Crystal record: InY2AlN4 (I-4)

InY2AlN4 was derived from ScGa2AlN4 (I-4; itself made from InAlN2 by substitution) by replacing Sc by In, then replacing Ga by Y.

Our DFT code relaxed the cell in HSE06, with our DFT code's soft PAW datasets, plane waves to 420 eV, Gaussian smearing of 0.02 eV. That geometry also served for G0W0@PBE (VASP). A copy was also relaxed with r2SCAN (our DFT code).

Computing times, on virtual CPUs of a shared AMD EPYC server
Method | k-points | One run
HSE06 (our DFT code) | 8×8×8 | 45 s on 6 CPUs
r2SCAN (our DFT code) | 8×8×8 | 69 s on 1 CPU
revTPSS (VASP) | 8×8×8 | not given
G0W0@PBE (VASP) | 5×5×5 | not given
evGW@r2SCAN (VASP) | 4×4×4 | not given
One run is the wall time to compute the 8-atom cell from scratch, at fixed geometry with those k-points, plus any analysis of its bands, orbitals and charges, which differs between methods.

The G0W0@PBE gap is rough, as its basis and k-mesh aren't fully converged.

The crystal is tetragonal (I-4). Its primitive cell in extended XYZ format, in Å:
8
Lattice="-2.5019 2.5019 4.8537 2.5019 -2.5019 4.8537 2.5019 2.5019 -4.8537" pbc="T T T"
N -1.362 1.42 3.738
N 3.864 1.082 -1.116
N 1.082 1.14 1.116
N 1.42 1.362 5.969
Al 0 0 0
In 0 2.502 2.427
Y 2.502 0 2.427
Y 0 0 4.854

Y has 4 N at 2.24 to 2.26 Å; Al has 4 N at 1.93 Å; In has 4 N at 2.18 Å.

Property | HSE06 | G0W0@PBE | r2SCAN
Band gap (eV) | 3.01 | 2.64 | 2.27
Formation energy (eV/atom) | −1.042 | n/a | −1.184
Volume per atom (Å³) | 15.19 | n/a | 15.28
Harmonic-mean electron mass (m_e) | n/a | n/a | 0.374

In HSE06 the gap is nearly direct. evGW@r2SCAN tends to overestimate gaps. The self-consistent evGW@r2SCAN in the program VASP gives a band gap of 3.03 eV. RPA@r2SCAN in the program VASP has no result, as it didn't converge within the allowed steps.

At 0 K, HSE06 finds no imaginary vibration at the zone centre.